Relaxed structures: Pd6ZnIn5

In Pd6ZnIn5, one Pd atom in 12 (next to 7 In, 6 Pd and 1 Zn) was replaced by Li, Co or Ag. All runs used one cell of 24 atoms, in which the atoms and the lattice relaxed.

Pd6ZnIn5 (C2/m), relaxed in PBEsol:
{"group": "C2/m", "cell": {"a": 7.852, "b": 13.666, "c": 4.537, "beta": 125.14}, "sites": [["In", "2b", 0, 0.5, 0], ["In", "4g", 0, 0.1686, 0], ["In", "4h", 0, 0.3324, 0.5], ["Pd", "4i", 0.2399, 0, 0.2405], ["Pd", "8j", 0.2425, 0.1586, 0.7424], ["Zn", "2c", 0, 0, 0.5]]}

Pd6ZnIn5 (C2/m), relaxed in HSE06:
{"group": "C2/m", "cell": {"a": 7.906, "b": 13.774, "c": 4.575, "beta": 125.1}, "sites": [["In", "2b", 0, 0.5, 0], ["In", "4g", 0, 0.1668, 0], ["In", "4h", 0, 0.3321, 0.5], ["Pd", "4i", 0.2435, 0, 0.2445], ["Pd", "8j", 0.2443, 0.1601, 0.7444], ["Zn", "2c", 0, 0, 0.5]]}

Li substituting for Pd (next to 7 In, 6 Pd and 1 Zn) in Pd6ZnIn5 (C2/m), 1 in 12, relaxed in r2SCAN:
24
Lattice="4.5583 6.5228 -0.004 4.5533 -6.5192 0.0089 -2.2828 -3.2545 -6.8432" pbc="T T T"
Pd 2.276 -8.21 -6.811
Zn -0.004 -3.213 -6.755
In 4.55 -0.025 -6.822
Pd 4.548 -4.832 -4.699
Pd 4.553 1.689 -4.683
In 2.267 -6.513 -4.56
In 2.265 -3.276 -4.598
Pd 4.524 -1.708 -4.621
Pd 0.029 -1.62 -4.561
In 2.285 0.028 -4.568
In 2.282 3.262 -4.552
In 4.504 -6.483 -2.284
In 4.605 -3.291 -2.295
In 4.601 0.009 -2.319
In 4.507 3.245 -2.292
Pd 2.267 -4.819 -2.225
Pd 6.838 -1.569 -2.163
Li 2.271 -1.557 -2.149
Pd 2.285 1.442 -2.123
Pd 4.495 -1.587 -0.073
Zn 6.836 0.016 -0.014
Pd 4.557 1.559 -0.009
In 2.28 3.251 -0.004
Pd 4.611 4.963 -0.045

Li substituting for Pd (next to 7 In, 6 Pd and 1 Zn) in Pd6ZnIn5 (C2/m), 1 in 12, relaxed in PBEsol:
24
Lattice="4.5248 6.49 -0.0024 4.5204 -6.487 0.0074 -2.2662 -3.2398 -6.7981" pbc="T T T"
Pd 2.258 -8.175 -6.769
In 4.514 -0.018 -6.781
Zn -0.004 -3.204 -6.718
Pd 4.514 -4.808 -4.665
Pd 4.519 1.679 -4.652
In 2.247 -3.26 -4.556
Pd 4.493 -1.701 -4.599
In 2.249 -6.482 -4.531
Pd 0.024 -1.618 -4.539
In 2.267 0.024 -4.539
In 2.265 3.244 -4.509
In 4.479 -6.454 -2.277
In 4.567 -3.272 -2.278
In 4.561 0.005 -2.31
In 4.48 3.231 -2.272
Pd 2.251 -4.807 -2.202
Pd 6.79 -1.562 -2.147
Li 2.255 -1.549 -2.138
Pd 2.27 1.448 -2.112
Pd 4.474 -1.575 -0.066
Zn 6.785 0.016 -0.015
Pd 4.524 1.543 -0.01
In 2.265 3.233 -0.002
Pd 4.567 4.949 -0.038

Li substituting for Pd (next to 7 In, 6 Pd and 1 Zn) in Pd6ZnIn5 (C2/m), 1 in 12, relaxed in HSE06:
24
Lattice="4.5726 6.5174 -0.0056 4.5676 -6.5139 0.0093 -2.2891 -3.2508 -6.8606" pbc="T T T"
Pd 2.286 -8.182 -6.836
Zn -0.004 -3.211 -6.774
In 4.565 -0.029 -6.835
Pd 4.563 -4.842 -4.682
Pd 4.568 1.678 -4.675
In 2.275 -6.508 -4.568
In 2.274 -3.271 -4.627
Pd 4.54 -1.695 -4.61
Pd 0.031 -1.609 -4.561
In 2.293 0.028 -4.579
In 2.289 3.26 -4.585
In 4.512 -6.478 -2.275
In 4.622 -3.288 -2.304
In 4.62 0.014 -2.307
In 4.518 3.243 -2.305
Pd 2.275 -4.795 -2.248
Li 2.28 -1.566 -2.167
Pd 6.857 -1.583 -2.192
Pd 2.291 1.45 -2.149
Pd 4.509 -1.604 -0.073
Pd 4.626 4.942 -0.05
Zn 6.857 0.011 -0.011
Pd 4.569 1.58 -0.011
In 2.287 3.253 -0.003

Co substituting for Pd (next to 7 In, 6 Pd and 1 Zn) in Pd6ZnIn5 (C2/m), 1 in 12, spin-polarized, relaxed in r2SCAN:
24
Lattice="4.5493 6.4905 0.0005 4.5391 -6.4833 -0.0015 -2.2739 -3.2463 -6.8307" pbc="T T T"
Pd 2.268 -8.184 -6.795
In 4.53 -6.486 -6.831
Pd 2.246 -4.774 -6.826
Zn 4.543 -3.236 -6.826
Pd 2.274 -1.669 -6.828
Pd 2.292 1.661 -6.826
Pd 4.54 -4.808 -4.678
Pd 0.01 -1.694 -4.656
Pd 4.533 -1.633 -4.65
Pd 4.548 1.669 -4.657
In 2.276 -6.484 -4.54
In 2.277 -3.236 -4.52
In 6.808 -3.242 -4.527
In 2.264 -0.003 -4.523
In 4.516 -3.224 -2.279
In 0.032 -0.022 -2.282
In 4.513 0 -2.288
In 4.573 3.253 -2.285
Pd 2.282 -4.938 -2.174
Co 2.274 -1.582 -2.222
Pd 6.811 -1.564 -2.175
Pd 2.262 1.594 -2.178
In 2.28 -3.22 -0.033
Zn 2.269 -0.025 -0.042

Co substituting for Pd (next to 7 In, 6 Pd and 1 Zn) in Pd6ZnIn5 (C2/m), 1 in 12, spin-polarized, relaxed in PBEsol:
24
Lattice="4.5162 6.4047 0.0005 4.5106 -6.4008 -0.0037 -2.2557 -3.2046 -6.8095" pbc="T T T"
Pd 2.254 -8.096 -6.8
In 4.493 -6.397 -6.806
Pd 2.254 -4.678 -6.771
Zn 4.517 -3.203 -6.794
Pd 2.263 -1.639 -6.805
Pd 2.261 1.619 -6.786
Pd 0 -1.707 -4.694
Pd 4.517 -1.581 -4.67
Pd 4.511 -4.744 -4.643
Pd 4.519 1.634 -4.645
In 2.273 -6.404 -4.528
In 2.272 -3.175 -4.458
In 6.758 -3.201 -4.513
In 2.24 -0.023 -4.482
In 4.455 -3.163 -2.268
In 0.068 -0.048 -2.283
In 4.447 -0.015 -2.281
In 4.574 3.222 -2.284
Pd 2.265 -4.934 -2.152
Co 2.263 -1.565 -2.203
Pd 6.764 -1.554 -2.167
Pd 2.246 1.633 -2.186
In 2.277 -3.154 -0.067
Zn 2.249 -0.045 -0.086

Co substituting for Pd (next to 7 In, 6 Pd and 1 Zn) in Pd6ZnIn5 (C2/m), 1 in 12, spin-polarized, relaxed in HSE06:
24
Lattice="4.5661 6.509 0.0012 4.5541 -6.5005 0.0006 -2.2844 -3.2549 -6.8466" pbc="T T T"
Pd 2.275 -8.182 -6.815
Pd 2.279 -1.662 -6.842
Pd 4.553 -4.836 -4.668
Pd 4.562 1.669 -4.653
In 2.277 -3.253 -4.565
Pd 0.01 -1.664 -4.629
Pd 4.548 -1.653 -4.633
In 2.281 3.249 -4.555
In 2.274 -6.501 -4.549
In 2.28 0.005 -4.543
In 4.551 -3.246 -2.291
In 0.007 -0.005 -2.276
In 4.552 0.007 -2.281
In 4.569 3.256 -2.292
Pd 2.285 -4.905 -2.204
Co 2.279 -1.589 -2.224
Pd 6.835 -1.579 -2.199
Pd 2.273 1.576 -2.19
In 2.28 -3.246 -0.01
In 6.833 -3.248 -0.001
Pd 4.533 -1.568 -0.011
Zn 2.281 -0.004 -0.007
Zn 6.84 0.011 -0.001
Pd 4.584 4.92 -0.006

Ag substituting for Pd (next to 7 In, 6 Pd and 1 Zn) in Pd6ZnIn5 (C2/m), 1 in 12, relaxed in r2SCAN:
24
Lattice="4.5707 6.5377 -0.0078 4.5627 -6.5321 0.0074 -2.285 -3.2608 -6.8599" pbc="T T T"
Zn -0.001 -3.214 -6.757
In 4.56 -0.038 -6.806
Pd 4.563 -4.848 -4.697
Pd 4.568 1.694 -4.68
In 2.27 -6.523 -4.573
In 2.27 -3.282 -4.622
Pd 4.561 -1.731 -4.647
Pd 0.009 -1.617 -4.603
In 2.295 0.034 -4.599
In 2.298 3.272 -4.584
In 4.485 -6.482 -2.302
In 4.639 -3.305 -2.313
In 4.641 0.027 -2.321
In 4.497 3.245 -2.306
Pd 2.271 -4.813 -2.217
Pd 6.853 -1.579 -2.177
Ag 2.276 -1.566 -2.137
Pd 2.292 1.452 -2.127
Pd 4.541 -1.604 -0.063
Pd 4.568 -4.951 0
Zn 6.849 0.013 -0.02
Pd 4.57 1.566 -0.008
In 2.292 3.259 -0.007
Pd 4.588 4.987 -0.046

Ag substituting for Pd (next to 7 In, 6 Pd and 1 Zn) in Pd6ZnIn5 (C2/m), 1 in 12, relaxed in PBEsol:
24
Lattice="4.5383 6.4989 -0.0064 4.5312 -6.494 0.0062 -2.269 -3.2427 -6.8164" pbc="T T T"
In 4.527 -0.032 -6.764
Zn 0 -3.202 -6.721
Pd 4.531 -4.818 -4.671
In 2.254 -3.261 -4.578
Pd 4.532 -1.722 -4.624
Pd 0.005 -1.612 -4.585
In 2.279 0.029 -4.57
Pd 4.536 1.682 -4.647
In 2.254 -6.486 -4.545
In 2.283 3.25 -4.542
In 4.46 -6.446 -2.298
In 4.599 -3.283 -2.296
In 4.602 0.022 -2.314
In 4.473 3.228 -2.287
Pd 2.255 -4.8 -2.191
Pd 6.806 -1.572 -2.164
Ag 2.26 -1.553 -2.122
Pd 2.276 1.454 -2.117
Pd 4.514 -1.589 -0.057
Pd 4.535 -4.927 -0.002
Zn 6.8 0.012 -0.021
Pd 4.538 1.548 -0.008
In 2.277 3.239 -0.008
Pd 4.551 4.966 -0.042

Ag substituting for Pd (next to 7 In, 6 Pd and 1 Zn) in Pd6ZnIn5 (C2/m), 1 in 12, relaxed in HSE06:
24
Lattice="4.5823 6.5477 -0.0082 4.5728 -6.5411 0.0072 -2.2904 -3.2657 -6.8738" pbc="T T T"
Zn -0.001 -3.215 -6.77
In 4.573 -0.042 -6.817
Pd 4.572 -4.868 -4.68
In 2.277 -3.289 -4.656
Pd 4.58 1.684 -4.67
In 2.275 -6.534 -4.578
Pd 4.568 -1.716 -4.628
Pd 0.012 -1.612 -4.591
In 2.3 0.038 -4.612
In 2.302 3.277 -4.612
In 4.488 -6.489 -2.289
In 4.655 -3.313 -2.32
In 4.659 0.033 -2.307
In 4.503 3.247 -2.316
Pd 2.277 -4.803 -2.243
Ag 2.283 -1.578 -2.165
Pd 6.869 -1.594 -2.203
Pd 2.298 1.463 -2.154
Pd 4.547 -1.627 -0.068
Pd 4.603 4.976 -0.052
Pd 4.579 -4.94 0
Zn 6.866 0.01 -0.013
Pd 4.579 1.593 -0.011
In 2.296 3.266 -0.004
